Relaxed structures: CaMoO4

In CaMoO4, every Mo atom was replaced by Se or W. Each began in the structure of CaMoO4, and the atoms and the lattice relaxed within its symmetry.

CaMoO4 (I41/a), relaxed in SCAN (VASP):
{"group": "I4_1/a", "origin": 2, "cell": {"a": 5.215, "c": 11.342}, "sites": [["Ca", "4b", 0, 0.25, 0.625], ["Mo", "4a", 0, 0.25, 0.125], ["O", "16f", 0.1511, 0.4925, 0.2101]]}

CaSeO4 (I41/a), relaxed in SCAN (VASP):
{"group": "I4_1/a", "origin": 2, "cell": {"a": 5.053, "c": 11.583}, "sites": [["Ca", "4b", 0, 0.25, 0.625], ["O", "16f", 0.1334, 0.4921, 0.2019], ["Se", "4a", 0, 0.25, 0.125]]}

CaWO4 (I41/a), relaxed in SCAN (VASP):
{"group": "I4_1/a", "origin": 2, "cell": {"a": 5.23, "c": 11.308}, "sites": [["Ca", "4b", 0, 0.25, 0.625], ["O", "16f", 0.1545, 0.4918, 0.2115], ["W", "4a", 0, 0.25, 0.125]]}

CaSeO4 (I41/a), held on the lattice of CaMoO4, relaxed in r2SCAN (VASP):
{"group": "I4_1/a", "origin": 2, "cell": {"a": 5.236, "c": 11.394}, "sites": [["Ca", "4b", 0, 0.25, 0.625], ["O", "16f", 0.126, 0.4869, 0.2029], ["Se", "4a", 0, 0.25, 0.125]]}

CaSeO4 (I41/a), held on the lattice of CaMoO4, relaxed in SCAN (VASP):
{"group": "I4_1/a", "origin": 2, "cell": {"a": 5.215, "c": 11.341}, "sites": [["Ca", "4b", 0, 0.25, 0.625], ["O", "16f", 0.1272, 0.488, 0.2031], ["Se", "4a", 0, 0.25, 0.125]]}
